Relaxed structures from a DFT study of interstitial Al in Si3N4 (P31c)

They can include metastable forms and reference structures, such as a clean host or a free molecule. Learned potentials proposed many of the starting structures, and made any amorphous part.

A periodic cell (AlN48Si36, charge -5), relaxed in HSE06:
85
Lattice="3.8763 -6.7139 5.6197 -7.7525 0 5.6197 -3.8763 -6.7139 -5.6197" pbc="T T T"
N -4.083 -6.789 -3.972
N -2.703 -8.934 -2.628
N -6.403 -6.76 -2.619
N -2.619 -4.639 -2.635
N -5.359 -4.549 -1.39
N -1.727 -11.155 -1.278
N -4.992 -9.38 -1.301
N -3.714 -6.8 -1.281
N -8.975 -6.5 -1.336
Si -5.369 -6.267 -1.298
N -1.211 -2.695 -1.265
Si -3.489 -8.494 -1.165
Si -2.425 -5.678 -1.233
N -7.8 -8.782 -0.133
Si -1.133 -10.079 -0.002
Si -6.174 -9.329 0.016
Si -0.13 -7.319 -0.028
N -5.944 -7.179 -0.025
Si -2.411 -2.976 -0.023
Si -5.564 -3.468 0.073
N -2.512 -8.896 0.184
N -2.618 -4.684 0.188
Si -7.786 -6.969 0.361
Al -7.734 -4.545 0.478
N -1.003 -7.052 1.5
N -1.767 -2.383 1.506
N -1.207 -10.852 1.562
N -5.502 -9.046 1.596
Si -10.483 -7.856 1.634
Si -2.539 -7.886 1.599
N -9.185 -6.853 1.578
Si -3.514 -5.098 1.631
N -4.937 -4.125 1.635
Si -1.799 -0.653 1.598
Si 0.232 -11.829 1.66
Si -5.646 -7.294 1.684
N -3.846 -6.775 1.667
N -0.005 -4.509 2.447
N -7.712 -4.515 2.536
N -3.883 -11.196 2.648
Si -7.817 -6.371 2.613
Si -0.26 -6.181 2.789
Si 1.56 -3.878 2.806
Si -9.102 -3.481 2.803
Si -1.331 -3.456 2.792
Si -4.16 -12.896 2.91
Si -2.285 -10.573 2.858
Si -5.218 -10.118 2.876
Si -6.126 -3.85 2.857
N -6.542 -11.249 3.047
N -2.606 -8.86 3.031
N 1.374 -6.683 3.032
N -2.576 -4.618 3.01
N -6.595 -2.16 3
N -6.146 -6.558 3.165
N -5.014 -9.136 4.291
N -8.647 -6.479 4.291
N -1.036 -6.398 4.332
Si -6.547 -12.369 4.413
Si -3.52 -8.292 4.41
N -5.516 -4.292 4.425
Si -7.502 -1.752 4.443
N -3.814 -6.595 4.513
Si 2.151 -6.179 4.478
Si -2.513 -5.496 4.491
Si -5.425 -6.021 4.57
N -0.123 -9.103 5.336
N -7.577 -8.991 5.368
Si -0.404 -7.428 5.607
N -6.99 -11.343 5.727
Si -5.882 -9.845 5.713
Si -5.216 -3.143 5.683
N -2.481 -8.493 5.764
N 1.282 -6.849 5.788
N -2.665 -4.433 5.824
N -6.29 -6.665 5.903
N -6.628 -2.163 5.853
N -1.032 -6.977 7.185
Si -3.536 -4.915 7.244
N -5.045 -4.072 7.161
N -5.539 -8.965 7.25
Si -2.562 -7.752 7.301
Si -5.495 -7.255 7.302
N -3.875 -6.624 7.318
N -3.995 -6.789 10.05

A periodic cell (AlN48Si36, charge -4, net moment 1 μB), relaxed in HSE06:
85
Lattice="3.8763 -6.7139 5.6197 -7.7525 0 5.6197 -3.8763 -6.7139 -5.6197" pbc="T T T"
N -3.863 -6.812 -3.996
N -2.593 -4.827 -2.656
N -2.705 -8.956 -2.622
N -6.323 -6.71 -2.599
N -1.659 -11.07 -1.284
N -5.044 -9.383 -1.282
N -1.058 -6.455 -1.276
N -8.762 -6.398 -1.302
Si -3.563 -8.486 -1.189
N -3.899 -6.789 -1.158
Si -5.515 -6.136 -1.166
Si -2.589 -5.653 -1.162
N -5.541 -4.446 -1.168
N -1.109 -2.618 -1.177
Si -1.332 -10.007 0.021
Si -6.195 -9.582 -0.01
Si -8.009 -7.269 -0.017
Si -0.27 -7.259 0.048
Si -5.259 -3.286 0.029
Si -2.296 -2.89 0.045
N -2.644 -8.857 0.211
N -6.378 -6.761 0.195
N -2.735 -4.567 0.19
N -1.172 -11.102 1.316
N -1.258 -6.821 1.404
N -5.617 -9 1.522
N -8.794 -7.039 1.527
Si 0.33 -11.823 1.567
Si -2.67 -7.779 1.596
Si -5.592 -7.265 1.645
N -3.996 -6.656 1.596
Si -3.628 -4.985 1.636
N -5.109 -4.067 1.581
N -1.674 -2.353 1.575
Si -1.629 -0.606 1.64
Si -10.301 -7.905 1.658
N -3.848 -11.159 2.482
N -0.045 -4.614 2.521
N -7.886 -4.384 2.551
Si -4.062 -12.802 2.791
Al -2.066 -10.366 2.79
Si -5.145 -10.123 2.787
Si -0.186 -6.521 2.843
Si -8.086 -6.062 2.807
Si 1.525 -3.994 2.786
Si -6.304 -3.795 2.811
Si -1.33 -3.532 2.812
Si 0.06 -8.855 2.924
Si -9.448 -3.248 2.86
N -6.485 -11.272 3.015
N -2.957 -8.713 2.958
N -6.414 -6.618 3.006
N 1.64 -6.395 2.958
N -2.697 -4.586 3.027
N -6.547 -2.087 3.025
N -5.088 -9.294 4.322
N -5.625 -4.364 4.33
Si -6.389 -12.265 4.428
Si -3.635 -8.356 4.441
N -1.069 -6.358 4.416
Si -5.58 -6.089 4.435
Si -2.594 -5.569 4.449
N -3.952 -6.646 4.477
Si 2.311 -6.069 4.487
Si -7.427 -1.68 4.456
N -3.889 -2.233 5.269
N -7.744 -8.948 5.35
N -0.009 -8.958 5.472
Si -6.147 -9.579 5.64
Si -0.242 -7.252 5.636
Si -5.223 -3.276 5.603
N -6.453 -11.287 5.829
N -2.611 -8.77 5.788
N 1.436 -6.796 5.798
N -6.382 -6.684 5.826
N -2.701 -4.537 5.827
N -6.472 -2.11 5.82
N -5.275 -8.959 7.005
N -5.034 -4.08 7.125
Si -2.561 -7.808 7.241
Si -5.495 -7.248 7.223
N -1.02 -6.99 7.173
N -3.837 -6.665 7.231
Si -3.554 -4.978 7.266
N -3.82 -6.679 10.107

A periodic cell (AlN48Si36, charge +3), relaxed in DD-RSH-CAM:
85
Lattice="3.8763 -6.7139 5.6197 -7.7525 0 5.6197 -3.8763 -6.7139 -5.6197" pbc="T T T"
N -3.869 -6.702 -3.978
N -2.644 -8.847 -2.61
N -6.325 -6.687 -2.581
N -2.61 -4.616 -2.578
N -1.651 -11.118 -1.275
N -5.02 -9.337 -1.274
N -5.592 -4.396 -1.261
N -1.12 -2.671 -1.253
Si -3.553 -8.417 -1.175
N -3.885 -6.716 -1.158
N -1.023 -6.409 -1.249
Si -5.503 -6.127 -1.171
N -8.699 -6.261 -1.142
Si -2.569 -5.595 -1.136
Si -1.373 -9.985 -0.001
Si -6.128 -9.675 -0.001
Si -7.952 -7.456 -0.037
Si -0.226 -7.283 0.044
Si -5.184 -3.266 0.003
Si -2.289 -2.898 0.035
N -2.617 -8.811 0.209
N -6.422 -6.662 0.245
N -2.678 -4.577 0.227
Al -8.393 -5.141 0.564
N -1.138 -10.807 1.525
N -5.577 -9.026 1.526
N -8.775 -6.924 1.472
N -5.036 -4.119 1.523
N -1.651 -2.319 1.546
Si -10.34 -7.841 1.633
Si -2.562 -7.832 1.643
Si -5.504 -7.296 1.646
N -1.03 -7.019 1.55
N -3.89 -6.718 1.641
Si -1.627 -0.59 1.649
Si 0.301 -11.726 1.69
Si -3.551 -5.024 1.656
N -7.795 -4.53 2.289
N -3.864 -11.174 2.499
N 0.014 -4.485 2.533
Si -4.061 -12.841 2.794
Si -2.292 -10.527 2.808
Si -5.21 -10.146 2.806
Si -0.22 -6.169 2.834
Si -6.159 -3.831 2.778
Si 1.583 -3.841 2.812
Si -1.335 -3.458 2.82
Si -9.144 -3.409 2.843
Si -7.953 -6.248 2.897
N -6.493 -11.314 3.02
N -2.676 -8.855 3.017
N -6.33 -6.726 3.041
N 1.43 -6.687 3.036
N -2.612 -4.621 3.033
N -6.571 -2.17 3.011
N -5.651 -4.434 4.325
Si -6.497 -12.298 4.403
N -4.991 -9.39 4.384
N -1.021 -6.436 4.362
Si -7.426 -1.718 4.448
Si -3.529 -8.415 4.454
N -3.875 -6.727 4.457
Si -5.5 -6.167 4.465
Si 2.233 -6.138 4.462
Si -2.543 -5.619 4.451
N -7.762 -8.971 5.319
N 0.028 -8.951 5.341
N -3.849 -2.35 5.277
Si -6.187 -9.512 5.628
Si -0.212 -7.269 5.646
Si -5.243 -3.335 5.612
N -2.605 -8.84 5.842
N -6.318 -6.801 5.834
N 1.433 -6.748 5.849
N -2.647 -4.618 5.845
N -6.429 -2.072 5.806
N -6.356 -11.302 5.897
N -5.036 -4.124 7.14
N -5.559 -9.028 7.172
N -1.021 -7.027 7.202
Si -3.558 -5.032 7.249
Si -2.555 -7.843 7.259
Si -5.496 -7.282 7.284
N -3.866 -6.726 7.278
N -3.872 -6.724 10.083

A periodic cell (AlN48Si36, charge +2, net moment 1 μB), relaxed in DD-RSH-CAM:
85
Lattice="3.8763 -6.7139 5.6197 -7.7525 0 5.6197 -3.8763 -6.7139 -5.6197" pbc="T T T"
N -3.863 -6.708 -3.979
N -2.656 -8.857 -2.605
N -6.321 -6.688 -2.594
N -2.619 -4.613 -2.573
N -1.668 -11.123 -1.274
N -5.027 -9.344 -1.272
N -1.029 -6.416 -1.25
N -5.529 -4.411 -1.285
Si -3.557 -8.428 -1.173
N -3.875 -6.729 -1.161
N -8.752 -6.381 -1.228
Si -5.494 -6.144 -1.177
N -1.138 -2.646 -1.244
Si -2.573 -5.6 -1.14
Si -1.377 -9.995 0.002
Si -6.151 -9.652 0.003
Si -7.963 -7.391 -0.023
Si -0.232 -7.284 0.035
Si -5.203 -3.282 -0.001
Si -2.302 -2.897 0.038
N -2.624 -8.823 0.214
N -6.367 -6.729 0.221
N -2.684 -4.581 0.229
Al -8.171 -4.804 0.503
N -1.139 -10.82 1.52
N -5.568 -9.039 1.53
N -8.771 -6.955 1.495
N -1.032 -7.026 1.548
N -5.05 -4.122 1.531
N -1.663 -2.321 1.547
Si -10.32 -7.839 1.638
Si -2.563 -7.844 1.646
Si -5.502 -7.309 1.642
N -3.884 -6.726 1.647
Si -1.621 -0.589 1.644
Si 0.32 -11.731 1.672
Si -3.561 -5.029 1.656
N -7.793 -4.513 2.408
N -3.866 -11.191 2.533
N 0.007 -4.489 2.527
Si -4.078 -12.873 2.802
Si -2.287 -10.547 2.812
Si -5.214 -10.154 2.81
Si -0.222 -6.172 2.828
Si -6.161 -3.83 2.81
Si 1.576 -3.842 2.814
Si -1.34 -3.457 2.821
Si -7.968 -6.24 2.878
Si -9.15 -3.412 2.865
N -6.493 -11.324 3.028
N -2.676 -8.869 3.02
N -6.331 -6.708 3.03
N 1.428 -6.691 3.029
N -2.617 -4.621 3.03
N -6.572 -2.165 3.017
N -5.038 -9.322 4.346
N -5.623 -4.429 4.344
Si -6.46 -12.322 4.417
Si -3.543 -8.414 4.447
N -1.024 -6.433 4.354
N -3.873 -6.723 4.457
Si -5.502 -6.166 4.46
Si 2.237 -6.143 4.458
Si -2.548 -5.612 4.454
Si -7.427 -1.71 4.458
N -7.773 -8.971 5.323
N 0.013 -8.96 5.344
N -3.862 -2.315 5.306
Si -6.199 -9.526 5.615
Si -0.217 -7.276 5.636
Si -5.233 -3.319 5.627
N -2.612 -8.836 5.834
N -6.323 -6.801 5.831
N 1.432 -6.76 5.84
N -2.661 -4.607 5.842
N -6.455 -2.092 5.822
N -6.368 -11.3 5.884
N -5.556 -9.041 7.167
N -1.023 -7.03 7.176
N -5.037 -4.124 7.152
Si -2.554 -7.845 7.259
Si -5.495 -7.291 7.276
N -3.868 -6.728 7.275
Si -3.557 -5.03 7.258
N -3.875 -6.72 10.086

A periodic cell (AlN48Si36, charge +1), relaxed in DD-RSH-CAM:
85
Lattice="3.8763 -6.7139 5.6197 -7.7525 0 5.6197 -3.8763 -6.7139 -5.6197" pbc="T T T"
N -4 -6.654 -3.971
N -6.384 -6.693 -2.601
N -2.629 -4.62 -2.624
N -2.442 -8.907 -2.454
N -1.697 -11.146 -1.258
N -5.039 -9.337 -1.303
N -1.039 -6.48 -1.34
N -8.812 -6.409 -1.274
N -5.574 -4.417 -1.283
N -1.212 -2.591 -1.312
N -3.878 -6.745 -1.189
Si -5.52 -6.155 -1.2
Si -2.59 -5.603 -1.205
Si -3.567 -8.439 -1.137
Si -6.196 -9.597 -0.009
Si -7.98 -7.265 -0.008
Si -0.251 -7.195 0.037
Si -5.253 -3.282 -0.01
Si -2.332 -2.882 -0.021
Si -1.455 -10.036 0.056
N -6.322 -6.768 0.179
N -2.683 -4.585 0.181
N -2.672 -8.841 0.259
N -5.548 -9.028 1.51
N -8.737 -6.964 1.516
N -1.054 -7.025 1.541
N -5.054 -4.101 1.514
N -1.711 -2.313 1.518
Si 0.26 -11.729 1.64
N -1.184 -10.759 1.568
Al -10.378 -7.814 1.59
Si -5.513 -7.291 1.611
N -3.89 -6.71 1.633
Si -3.582 -5.013 1.614
Si -1.69 -0.565 1.629
Si -2.599 -7.841 1.668
N -3.905 -11.193 2.522
N -0.05 -4.466 2.507
N -7.766 -4.413 2.506
Si -7.965 -6.075 2.743
Si -4.141 -12.88 2.813
Si -2.345 -10.54 2.839
Si -5.247 -10.157 2.793
Si -0.26 -6.154 2.827
Si 1.531 -3.936 2.811
Si -6.178 -3.8 2.798
Si -9.145 -3.419 2.798
Si -1.408 -3.437 2.794
N -6.526 -11.325 3.009
N -2.72 -8.857 3.038
N -6.34 -6.653 2.992
N 1.4 -6.641 2.999
N -2.652 -4.614 3.005
N -6.574 -2.131 2.994
Si -8.224 -8.75 3.302
N -5.096 -9.317 4.327
N -1.069 -6.418 4.333
N -5.556 -4.405 4.312
Si -6.468 -12.319 4.442
N -3.905 -6.717 4.449
Si -5.518 -6.123 4.424
Si -2.594 -5.592 4.439
Si -7.453 -1.726 4.43
Si -3.601 -8.413 4.455
Si 2.233 -6.179 4.457
N -7.859 -8.933 5.213
N -0.034 -8.96 5.316
N -3.893 -2.244 5.342
Si -6.209 -9.617 5.603
Si -0.268 -7.278 5.614
Si -5.257 -3.281 5.6
N -6.631 -11.272 5.809
N -2.654 -8.831 5.82
N 1.369 -6.759 5.811
N -6.361 -6.741 5.808
N -2.698 -4.571 5.816
N -6.545 -2.193 5.769
N -5.662 -9.015 7.13
N -1.067 -7.009 7.14
N -5.076 -4.139 7.141
Si -2.585 -7.839 7.243
Si -5.537 -7.279 7.244
N -3.907 -6.725 7.243
Si -3.579 -5.032 7.237
N -3.895 -6.735 10.06

A periodic cell (AlN48Si36, net moment 1 μB), relaxed in DD-RSH-CAM:
85
Lattice="3.8763 -6.7139 5.6197 -7.7525 0 5.6197 -3.8763 -6.7139 -5.6197" pbc="T T T"
N -3.863 -6.765 -3.928
N -2.672 -8.919 -2.587
N -2.604 -4.673 -2.571
N -6.311 -6.749 -2.55
N -4.997 -9.425 -1.251
N -1.098 -6.557 -1.283
N -1.16 -2.637 -1.263
N -1.671 -11.147 -1.201
N -8.763 -6.465 -1.243
Si -2.58 -5.662 -1.157
N -5.546 -4.454 -1.239
Si -3.54 -8.473 -1.145
N -3.886 -6.784 -1.13
Si -5.504 -6.19 -1.126
Si -6.166 -9.653 0.037
Si -7.978 -7.338 0.035
Si -0.264 -7.334 0.027
Si -5.199 -3.321 0.031
Si -2.293 -2.943 0.013
Si -1.308 -10.022 0.064
N -2.588 -8.855 0.239
N -6.326 -6.811 0.245
N -2.718 -4.628 0.215
Si 0.288 -4.718 0.517
N -1.138 -10.849 1.582
N -5.525 -9.087 1.561
N -8.76 -7.059 1.571
N -1.023 -7.09 1.599
N -5.028 -4.145 1.557
N -1.651 -2.39 1.558
Si 0.328 -11.779 1.672
Si -10.288 -7.864 1.665
Si -2.566 -7.892 1.685
Si -5.501 -7.356 1.666
N -3.875 -6.766 1.679
Si -3.564 -5.067 1.662
Si -1.608 -0.639 1.692
N -3.846 -11.245 2.549
N 0.061 -4.575 2.463
N -7.724 -4.545 2.621
Si -6.154 -3.863 2.84
Si -9.086 -3.498 2.835
Si -1.341 -3.501 2.845
Si -4.074 -12.929 2.856
Si -2.286 -10.593 2.855
Si -5.185 -10.2 2.854
Si -0.218 -6.294 2.927
Si -7.972 -6.23 2.859
Si 1.663 -3.864 2.89
N -2.583 -4.685 3.034
N -6.542 -2.189 3.041
N -6.449 -11.354 3.068
N -2.679 -8.911 3.06
N -6.324 -6.762 3.055
N 1.387 -6.734 3.164
N -5.423 -4.441 4.312
N -5.022 -9.382 4.387
N -1.043 -6.462 4.422
Si -5.492 -6.168 4.44
Si -6.42 -12.367 4.471
Si -3.55 -8.474 4.5
N -3.886 -6.777 4.493
Si 2.246 -6.182 4.516
Si -2.571 -5.645 4.495
Si -7.43 -1.723 4.456
N -7.708 -8.995 5.366
N 0.022 -8.998 5.353
N -3.859 -2.301 5.367
Si -6.15 -9.694 5.674
Si -0.195 -7.321 5.683
Si -5.237 -3.333 5.669
N -6.564 -11.365 5.85
N -6.434 -2.056 5.82
N -2.587 -8.866 5.861
N 1.444 -6.792 5.906
N -6.465 -6.532 5.865
N -2.645 -4.615 5.857
N -5.538 -9.156 7.162
N -0.973 -7.089 7.207
N -4.953 -4.118 7.233
Si -2.525 -7.867 7.29
Al -5.481 -7.332 7.326
N -3.768 -6.726 7.288
Si -3.487 -5.068 7.302
N -3.877 -6.749 10.098

A periodic cell (AlN48Si36, charge -1), relaxed in DD-RSH-CAM:
85
Lattice="3.8763 -6.7139 5.6197 -7.7525 0 5.6197 -3.8763 -6.7139 -5.6197" pbc="T T T"
N -3.875 -6.744 -3.919
N -2.691 -8.916 -2.592
N -6.316 -6.752 -2.555
N -2.599 -4.664 -2.569
N -1.119 -6.584 -1.307
N -1.156 -2.618 -1.273
N -1.68 -11.133 -1.178
N -5.02 -9.424 -1.247
N -8.759 -6.477 -1.241
Si -2.583 -5.669 -1.161
N -5.551 -4.464 -1.239
Si -3.555 -8.478 -1.145
N -3.897 -6.788 -1.131
Si -5.518 -6.205 -1.123
Si -6.216 -9.665 0.035
Si -8.013 -7.403 0.033
Si -0.255 -7.277 0.03
Si -5.182 -3.329 0.024
Si -2.273 -2.965 0.01
Si -1.305 -10 0.067
N -2.601 -8.854 0.242
N -6.345 -6.854 0.232
N -2.771 -4.631 0.196
Si 0.32 -4.636 0.511
N -5.033 -4.146 1.549
N -1.129 -10.83 1.587
N -5.531 -9.102 1.557
N -1.029 -7.089 1.604
N -8.768 -7.05 1.571
N -1.65 -2.389 1.555
Si 0.33 -11.765 1.676
Si -2.568 -7.889 1.682
Si -10.297 -7.842 1.669
Si -5.515 -7.374 1.658
N -3.888 -6.773 1.678
Si -3.574 -5.073 1.661
Si -1.612 -0.636 1.688
N -3.834 -11.25 2.549
N 0.076 -4.561 2.487
N -7.721 -4.547 2.621
Si -6.146 -3.867 2.844
Si -9.076 -3.491 2.833
Si -1.333 -3.502 2.842
Si -4.079 -12.932 2.858
Si -2.28 -10.595 2.856
Si -5.171 -10.204 2.852
Si -0.213 -6.279 2.913
Si -7.975 -6.234 2.855
Si 1.681 -3.861 2.892
N -6.333 -6.78 3.047
N -2.57 -4.698 3.021
N -6.547 -2.191 3.036
N -6.402 -11.378 3.076
N -2.68 -8.915 3.056
N 1.393 -6.721 3.161
N -5.386 -4.468 4.267
N -5.015 -9.383 4.385
N -1.033 -6.466 4.413
Si -5.483 -6.174 4.422
Si -7.427 -1.695 4.449
Si -6.405 -12.366 4.483
Si -3.542 -8.478 4.5
N -3.873 -6.788 4.483
Si 2.245 -6.163 4.515
Si -2.565 -5.648 4.493
N -7.709 -8.966 5.38
N 0.037 -9.001 5.35
N -3.927 -2.364 5.4
Si -6.154 -9.676 5.672
Si -0.187 -7.324 5.675
Si -5.406 -3.438 5.752
N -6.426 -1.961 5.802
N -6.564 -11.35 5.852
N -2.571 -8.869 5.853
N 1.446 -6.785 5.902
N -6.435 -6.539 5.85
N -2.618 -4.638 5.864
N -5.531 -9.147 7.161
N -0.965 -7.097 7.203
Si -2.518 -7.875 7.286
Al -5.471 -7.316 7.32
N -3.75 -6.728 7.287
Si -3.456 -5.068 7.317
N -4.856 -4.084 7.329
N -3.88 -6.722 10.087

A periodic cell (AlN48Si36, charge -2, net moment 1 μB), relaxed in DD-RSH-CAM:
85
Lattice="3.8763 -6.7139 5.6197 -7.7525 0 5.6197 -3.8763 -6.7139 -5.6197" pbc="T T T"
N -3.882 -6.777 -4.015
N -2.557 -4.831 -2.679
N -2.723 -8.921 -2.63
N -6.324 -6.672 -2.614
N -1.674 -11.089 -1.294
N -5.055 -9.364 -1.279
N -8.781 -6.412 -1.295
N -1.045 -6.429 -1.285
Si -3.576 -8.466 -1.19
N -3.896 -6.771 -1.172
Si -5.512 -6.143 -1.167
Si -2.585 -5.65 -1.181
N -5.549 -4.444 -1.185
N -1.095 -2.625 -1.181
Si -1.331 -9.993 -0.008
Si -6.201 -9.575 -0.002
Si -8.006 -7.269 -0.008
Si -0.245 -7.248 -0.004
Si -5.288 -3.302 0.024
Si -2.271 -2.908 0.037
N -2.633 -8.84 0.191
N -6.365 -6.769 0.19
N -2.731 -4.569 0.18
N -1.112 -10.923 1.401
N -1.141 -6.923 1.437
N -5.604 -9.002 1.53
N -8.797 -7.021 1.525
Si 0.332 -11.795 1.568
Si -10.31 -7.87 1.644
Si -2.628 -7.798 1.594
Si -5.566 -7.267 1.635
N -3.951 -6.673 1.599
Si -3.611 -4.991 1.633
N -5.072 -4.039 1.571
N -1.721 -2.343 1.57
Si -1.637 -0.595 1.631
N -3.938 -11.199 2.469
N -7.86 -4.376 2.545
N -0.045 -4.594 2.551
Si -4.091 -12.842 2.807
Al -2.25 -10.517 2.783
Si -5.215 -10.143 2.79
Si -8.069 -6.059 2.792
Si 1.512 -3.926 2.79
Si -6.274 -3.793 2.818
Si -1.343 -3.513 2.823
N 1.581 -6.502 2.937
Si -0.215 -6.438 2.875
Si -9.365 -3.316 2.879
N -6.529 -11.28 3.02
N -2.799 -8.746 2.975
N -6.392 -6.6 2.984
N -2.68 -4.598 3.019
N -6.556 -2.095 3.019
Si 0.111 -8.867 3.354
N -5.06 -9.301 4.314
N -5.607 -4.365 4.331
Si -6.412 -12.278 4.425
Si -3.598 -8.367 4.412
N -1.076 -6.332 4.43
Si -5.56 -6.093 4.416
Si 2.294 -6.093 4.44
N -3.934 -6.666 4.451
Si -2.61 -5.555 4.455
Si -7.415 -1.677 4.456
N -7.744 -8.935 5.349
N -0.012 -8.941 5.299
N -3.893 -2.231 5.298
Si -6.163 -9.582 5.61
Si -0.239 -7.208 5.642
Si -5.226 -3.272 5.611
N -6.485 -11.281 5.808
N -2.626 -8.787 5.797
N 1.433 -6.772 5.792
N -6.352 -6.709 5.803
N -2.722 -4.53 5.828
N -6.47 -2.095 5.822
N -5.466 -8.957 7.07
N -5.061 -4.093 7.132
Si -2.554 -7.824 7.244
Si -5.451 -7.232 7.192
N -1.003 -7.047 7.176
N -3.827 -6.674 7.219
Si -3.575 -4.975 7.26
N -3.842 -6.689 10.079

A periodic cell (AlN48Si36, charge -3), relaxed in DD-RSH-CAM:
85
Lattice="3.8763 -6.7139 5.6197 -7.7525 0 5.6197 -3.8763 -6.7139 -5.6197" pbc="T T T"
N -3.872 -6.707 -3.93
N -2.709 -8.911 -2.597
N -6.323 -6.693 -2.556
N -2.616 -4.657 -2.579
N -1.128 -6.547 -1.323
N -1.137 -2.549 -1.332
N -1.684 -11.104 -1.188
N -5.057 -9.414 -1.206
N -3.927 -6.811 -1.161
N -8.774 -6.453 -1.248
Si -2.618 -5.692 -1.191
N -5.543 -4.461 -1.238
Si -3.579 -8.49 -1.137
Si -5.531 -6.196 -1.121
N -3.704 -2.343 -0.22
Si -6.261 -9.669 0.046
Si -8.051 -7.419 0.022
Si -5.068 -3.343 0.026
Si -1.299 -9.945 0.056
Si -0.161 -6.974 0.118
Si -1.981 -3.146 0.118
N -6.369 -6.871 0.212
N -2.888 -4.703 0.172
N -2.652 -8.873 0.253
Si 0.014 -4.53 0.59
Si 0.33 -11.721 1.646
N -1.147 -10.822 1.573
N -5.569 -9.107 1.558
Si -5.533 -7.383 1.64
N -8.776 -7.041 1.568
N -5.038 -4.173 1.567
Si -2.565 -7.912 1.685
Si -10.313 -7.825 1.667
N -1.044 -7.122 1.673
N -3.904 -6.811 1.676
Si -3.593 -5.115 1.67
N -1.705 -2.303 1.668
Si -1.619 -0.589 1.693
N -3.851 -11.242 2.538
N -7.725 -4.545 2.631
N 0.006 -4.523 2.557
Si -9.081 -3.492 2.838
Si -4.087 -12.919 2.85
Si -2.283 -10.609 2.853
Si -5.181 -10.191 2.853
Si -0.21 -6.263 2.913
Si -7.973 -6.232 2.857
Si -6.144 -3.893 2.858
Si 1.634 -3.871 2.886
Si -1.377 -3.465 2.882
N -6.324 -6.757 3.006
N -2.586 -4.701 3.029
N -6.491 -2.197 3.035
N -6.431 -11.35 3.055
N -2.679 -8.942 3.054
N 1.418 -6.666 3.118
N -5.417 -4.52 4.291
N -4.998 -9.387 4.377
N -3.797 -6.807 4.44
N -0.986 -6.479 4.439
Si -5.433 -6.252 4.417
Si -7.413 -1.665 4.413
Si -6.415 -12.312 4.482
Si -3.51 -8.501 4.503
Si 2.252 -6.135 4.501
Si -2.521 -5.669 4.493
N -7.769 -8.87 5.408
N -3.973 -2.384 5.405
Si -6.204 -9.528 5.657
Si -0.122 -7.392 5.67
N -6.172 -6.979 5.72
Si -5.534 -3.491 5.744
N -6.591 -11.272 5.823
N -2.497 -8.881 5.838
N -6.425 -1.922 5.786
N 1.47 -6.746 5.895
N -2.63 -4.648 5.861
N -5.51 -9.181 7.172
N -0.921 -7.112 7.196
Si -2.462 -7.895 7.274
Al -5.414 -7.367 7.322
N -3.697 -6.754 7.297
Si -3.482 -5.083 7.3
N -4.944 -4.157 7.288
N -3.868 -6.689 10.073

A periodic cell (AlN48Si36, charge -4, net moment 1 μB), relaxed in DD-RSH-CAM:
85
Lattice="3.8763 -6.7139 5.6197 -7.7525 0 5.6197 -3.8763 -6.7139 -5.6197" pbc="T T T"
N -3.863 -6.805 -4.001
N -2.586 -4.83 -2.663
N -2.712 -8.953 -2.628
N -6.321 -6.702 -2.604
N -1.663 -11.073 -1.285
N -5.046 -9.381 -1.279
N -8.763 -6.402 -1.298
N -1.055 -6.449 -1.274
Si -3.565 -8.482 -1.193
N -3.898 -6.786 -1.164
Si -5.515 -6.139 -1.166
Si -2.59 -5.651 -1.167
N -5.543 -4.451 -1.159
N -1.107 -2.615 -1.175
Si -1.33 -10.009 0.018
Si -6.196 -9.579 -0.005
Si -8.009 -7.271 -0.012
Si -0.27 -7.262 0.045
Si -5.257 -3.287 0.032
Si -2.298 -2.887 0.045
N -2.638 -8.851 0.199
N -6.375 -6.775 0.192
N -2.737 -4.565 0.186
N -1.171 -11.092 1.319
N -1.249 -6.83 1.407
N -5.614 -9.002 1.526
N -8.794 -7.034 1.53
Si 0.329 -11.817 1.564
Si -2.667 -7.782 1.593
Si -5.584 -7.266 1.642
N -3.989 -6.656 1.591
Si -3.626 -4.986 1.633
N -5.107 -4.068 1.583
N -1.672 -2.351 1.574
Si -1.627 -0.604 1.636
Si -10.303 -7.897 1.655
N -3.853 -11.164 2.5
N -0.045 -4.615 2.54
N -7.885 -4.381 2.563
Si -4.065 -12.806 2.794
Al -2.073 -10.373 2.8
Si -5.145 -10.124 2.793
Si -0.184 -6.519 2.848
Si -8.083 -6.058 2.81
Si 1.521 -3.987 2.79
Si -6.302 -3.796 2.815
Si -1.328 -3.529 2.814
Si 0.043 -8.865 2.945
N 1.639 -6.402 2.949
Si -9.446 -3.25 2.867
N -6.481 -11.279 3.009
N -2.966 -8.716 2.95
N -6.41 -6.611 2.998
N -2.687 -4.592 3.022
N -6.555 -2.09 3.02
N -5.087 -9.294 4.328
N -5.624 -4.362 4.335
Si -6.39 -12.267 4.424
Si -3.633 -8.356 4.435
N -1.072 -6.358 4.416
Si -5.577 -6.088 4.429
Si -2.596 -5.568 4.449
N -3.951 -6.647 4.472
Si 2.31 -6.073 4.477
Si -7.425 -1.679 4.456
N -7.748 -8.947 5.349
N -3.89 -2.234 5.287
N -0.01 -8.958 5.492
Si -6.153 -9.576 5.639
Si -0.241 -7.254 5.634
Si -5.222 -3.276 5.608
N -6.463 -11.284 5.82
N -2.608 -8.767 5.784
N 1.439 -6.8 5.792
N -6.376 -6.694 5.817
N -2.712 -4.532 5.821
N -6.462 -2.101 5.817
N -5.292 -8.958 7.011
N -5.038 -4.085 7.129
Si -2.56 -7.807 7.239
Si -5.487 -7.245 7.216
N -1.019 -6.992 7.171
N -3.837 -6.665 7.227
Si -3.554 -4.979 7.263
N -3.82 -6.68 10.1
